Relaxed structures: Mg2AsTe2

Hydrostatic pressure was applied to Mg2AsTe2. The atoms and the lattice relaxed at each pressure.

Mg2AsTe2 (P63/mmc), unstable to distortion according to a learned potential, relaxed in PBEsol (VASP):
{"group": "P6_3/mmc", "cell": {"a": 4.085, "c": 17.122}, "sites": [["As", "2c", "1/3", "2/3", 0.25], ["Mg", "4e", 0, 0, 0.1647], ["Te", "4f", "1/3", "2/3", 0.5657]]}

Mg2AsTe2 (P63/mmc), unstable to distortion according to a learned potential, relaxed in TPSS (VASP):
{"group": "P6_3/mmc", "cell": {"a": 4.168, "c": 17.114}, "sites": [["As", "2c", "1/3", "2/3", 0.25], ["Mg", "4e", 0, 0, 0.1635], ["Te", "4f", "1/3", "2/3", 0.5691]]}

Mg2AsTe2 (P63/mmc), at 1.5 GPa, relaxed in PBEsol (VASP):
{"group": "P6_3/mmc", "cell": {"a": 3.922, "c": 17.892}, "sites": [["As", "2c", "1/3", "2/3", 0.25], ["Mg", "4e", 0, 0, 0.1666], ["Te", "4f", "1/3", "2/3", 0.5625]]}

Mg2AsTe2 (P63/mmc), at 1.5 GPa, relaxed in TPSS (VASP):
{"group": "P6_3/mmc", "cell": {"a": 3.976, "c": 17.985}, "sites": [["As", "2c", "1/3", "2/3", 0.25], ["Mg", "4e", 0, 0, 0.1664], ["Te", "4f", "1/3", "2/3", 0.5642]]}

Mg2AsTe2 (P63/mmc), at 3 GPa, relaxed in PBEsol (VASP):
{"group": "P6_3/mmc", "cell": {"a": 3.875, "c": 17.87}, "sites": [["As", "2c", "1/3", "2/3", 0.25], ["Mg", "4e", 0, 0, 0.1668], ["Te", "4f", "1/3", "2/3", 0.5624]]}

Mg2AsTe2 (P63/mmc), at 3 GPa, relaxed in TPSS (VASP):
{"group": "P6_3/mmc", "cell": {"a": 3.924, "c": 17.979}, "sites": [["As", "2c", "1/3", "2/3", 0.25], ["Mg", "4e", 0, 0, 0.1667], ["Te", "4f", "1/3", "2/3", 0.5637]]}

Mg2AsTe2 (P63/mmc), at 6 GPa, relaxed in PBEsol (VASP):
{"group": "P6_3/mmc", "cell": {"a": 3.799, "c": 17.799}, "sites": [["As", "2c", "1/3", "2/3", 0.25], ["Mg", "4e", 0, 0, 0.1668], ["Te", "4f", "1/3", "2/3", 0.5622]]}

Mg2AsTe2 (P63/mmc), at 6 GPa, relaxed in TPSS (VASP):
{"group": "P6_3/mmc", "cell": {"a": 3.846, "c": 17.874}, "sites": [["As", "2c", "1/3", "2/3", 0.25], ["Mg", "4e", 0, 0, 0.1669], ["Te", "4f", "1/3", "2/3", 0.5633]]}
